Relaxed structures: Sn3ZnO4

Sheets with different numbers of (001) layers were taken from layered Sn3ZnO4, stacked as in the bulk. Indices refer to the conventional cell of the ordered crystal (I4mm). Each sheet stands free in vacuum, and its atoms and in-plane lattice relaxed.

A sheet of Sn3ZnO4 (I4mm), 1 layer, relaxed in PBE+D3(BJ) (VASP):
8
Lattice="5.4695 0 0 0 5.4695 0 0 0 15.3101" pbc="T T F"
Sn 2.735 2.735 6.482
Zn 0 0 7.176
O 1.379 1.379 7.657
O 4.091 1.379 7.657
O 1.379 4.091 7.657
O 4.091 4.091 7.657
Sn 2.735 0 8.82
Sn 0 2.735 8.82

A sheet of Sn3ZnO4 (I4mm), 2 layers, relaxed in PBE+D3(BJ) (VASP):
16
Lattice="5.4588 0 0 0 5.4588 0 0 0 19.9166" pbc="T T F"
Sn 2.729 2.729 6.465
Zn 0 0 7.201
O 1.381 1.381 7.644
O 4.077 1.381 7.644
O 1.381 4.077 7.644
O 4.077 4.077 7.644
Sn 2.729 0 8.803
Sn 0 2.729 8.803
Sn 0 0 11.133
Zn 2.729 2.729 11.716
O 1.355 1.355 12.283
O 4.104 1.355 12.283
O 1.355 4.104 12.283
O 4.104 4.104 12.283
Sn 2.729 0 13.438
Sn 0 2.729 13.438
